Relaxed structures: NbGeSb

In NbGeSb, one Sb atom in 8 was replaced by As, Pb or Bi. All runs used one cell of 24 atoms, in which the atoms and the lattice relaxed.

As substituting for Sb in NbGeSb (P4/nmm), 1 in 8, relaxed in PBEsol (GPAW):
{"group": "I4mm", "cell": {"a": 7.351, "c": 16.33}, "sites": [["As", "2a", 0, 0, 0.4408], ["Ge", "8d", 0, 0.2492, 0.2495], ["Ge", "8d", 0, 0.2502, 0.7511], ["Nb", "2a", 0, 0, 0.1257], ["Nb", "2a", 0, 0, 0.627], ["Nb", "4b", 0, 0.5, 0.1275], ["Nb", "8c", 0.2445, 0.2445, 0.3739], ["Sb", "2a", 0, 0, 0.9421], ["Sb", "4b", 0, 0.5, 0.4438], ["Sb", "8c", 0.2486, 0.2486, 0.556]]}

Pb substituting for Sb in NbGeSb (P4/nmm), 1 in 8, relaxed in PBEsol (GPAW):
{"group": "I4mm", "cell": {"a": 7.395, "c": 16.435}, "sites": [["Ge", "8d", 0, 0.2496, 0.75], ["Ge", "8d", 0, 0.2502, 0.2504], ["Nb", "2a", 0, 0, 0.1277], ["Nb", "2a", 0, 0, 0.6291], ["Nb", "4b", 0, 0.5, 0.1277], ["Nb", "8c", 0.2464, 0.2464, 0.8721], ["Pb", "2a", 0, 0, 0.4411], ["Sb", "2a", 0, 0, 0.9444], ["Sb", "4b", 0, 0.5, 0.443], ["Sb", "8c", 0.2485, 0.2485, 0.5565]]}

Bi substituting for Sb in NbGeSb (P4/nmm), 1 in 8, relaxed in PBEsol (GPAW):
{"group": "I4mm", "cell": {"a": 7.409, "c": 16.415}, "sites": [["Bi", "2a", 0, 0, 0.4421], ["Ge", "8d", 0, 0.2496, 0.7496], ["Ge", "8d", 0, 0.2505, 0.2503], ["Nb", "2a", 0, 0, 0.128], ["Nb", "2a", 0, 0, 0.6278], ["Nb", "4b", 0, 0.5, 0.1273], ["Nb", "8c", 0.2469, 0.2469, 0.8721], ["Sb", "2a", 0, 0, 0.944], ["Sb", "4b", 0, 0.5, 0.4427], ["Sb", "8c", 0.2492, 0.2492, 0.0575]]}
